Relaxed structures: MgBeZn4Se6

In MgBeZn4Se6, every Zn atom was replaced by Mn, Cd or Hg. Each began in the structure of MgBeZn4Se6, and the atoms and the lattice relaxed within its symmetry.

MgBeMn4Se6 (P3m1), spin-polarized, relaxed in PBEsol (ABINIT):
{"group": "P3m1", "cell": {"a": 4.022, "c": 20.172}, "sites": [["Be", "1a", 0, 0, 0.9967], ["Mg", "1b", "1/3", "2/3", 0.1554], ["Mn", "1a", 0, 0, 0.4997], ["Mn", "1b", "1/3", "2/3", 0.6706], ["Mn", "1c", "2/3", "1/3", 0.3281], ["Mn", "1c", "2/3", "1/3", 0.8414], ["Se", "1a", 0, 0, 0.375], ["Se", "1a", 0, 0, 0.8872], ["Se", "1b", "1/3", "2/3", 0.0277], ["Se", "1b", "1/3", "2/3", 0.5461], ["Se", "1c", "2/3", "1/3", 0.205], ["Se", "1c", "2/3", "1/3", 0.7172]]}

MgBeCd4Se6 (P3m1), unstable to distortion according to a learned potential, relaxed in PBEsol (ABINIT):
{"group": "P3m1", "cell": {"a": 4.172, "c": 20.648}, "sites": [["Be", "1a", 0, 0, 0.0005], ["Cd", "1a", 0, 0, 0.4975], ["Cd", "1b", "1/3", "2/3", 0.6723], ["Cd", "1c", "2/3", "1/3", 0.3225], ["Cd", "1c", "2/3", "1/3", 0.8472], ["Mg", "1b", "1/3", "2/3", 0.1537], ["Se", "1a", 0, 0, 0.371], ["Se", "1a", 0, 0, 0.8944], ["Se", "1b", "1/3", "2/3", 0.0288], ["Se", "1b", "1/3", "2/3", 0.5458], ["Se", "1c", "2/3", "1/3", 0.1958], ["Se", "1c", "2/3", "1/3", 0.7206]]}

MgBeHg4Se6 (P3m1), unstable to distortion according to a learned potential, relaxed in PBEsol (ABINIT):
{"group": "P3m1", "cell": {"a": 4.204, "c": 20.749}, "sites": [["Be", "1a", 0, 0, 0.0016], ["Hg", "1a", 0, 0, 0.4966], ["Hg", "1b", "1/3", "2/3", 0.6726], ["Hg", "1c", "2/3", "1/3", 0.3204], ["Hg", "1c", "2/3", "1/3", 0.8484], ["Mg", "1b", "1/3", "2/3", 0.1533], ["Se", "1a", 0, 0, 0.3701], ["Se", "1a", 0, 0, 0.8964], ["Se", "1b", "1/3", "2/3", 0.0289], ["Se", "1b", "1/3", "2/3", 0.5461], ["Se", "1c", "2/3", "1/3", 0.1935], ["Se", "1c", "2/3", "1/3", 0.722]]}

MgBeCd4Se6 (P3m1), held on the lattice of MgBeZn4Se6, relaxed in r2SCAN (VASP):
{"group": "P3m1", "cell": {"a": 3.98, "c": 19.589}, "sites": [["Be", "1a", 0, 0, 0.0063], ["Cd", "1a", 0, 0, 0.4954], ["Cd", "1b", "1/3", "2/3", 0.6723], ["Cd", "1c", "2/3", "1/3", 0.318], ["Cd", "1c", "2/3", "1/3", 0.8493], ["Mg", "1b", "1/3", "2/3", 0.153], ["Se", "1a", 0, 0, 0.3686], ["Se", "1a", 0, 0, 0.8987], ["Se", "1b", "1/3", "2/3", 0.0294], ["Se", "1b", "1/3", "2/3", 0.5456], ["Se", "1c", "2/3", "1/3", 0.1908], ["Se", "1c", "2/3", "1/3", 0.7226]]}

MgBeCd4Se6 (P3m1), held on the lattice of MgBeZn4Se6, relaxed in PBEsol (ABINIT):
{"group": "P3m1", "cell": {"a": 3.956, "c": 19.509}, "sites": [["Be", "1a", 0, 0, 0.0067], ["Cd", "1a", 0, 0, 0.4956], ["Cd", "1b", "1/3", "2/3", 0.6724], ["Cd", "1c", "2/3", "1/3", 0.3185], ["Cd", "1c", "2/3", "1/3", 0.8492], ["Mg", "1b", "1/3", "2/3", 0.152], ["Se", "1a", 0, 0, 0.3691], ["Se", "1a", 0, 0, 0.8987], ["Se", "1b", "1/3", "2/3", 0.0277], ["Se", "1b", "1/3", "2/3", 0.5459], ["Se", "1c", "2/3", "1/3", 0.1916], ["Se", "1c", "2/3", "1/3", 0.7227]]}
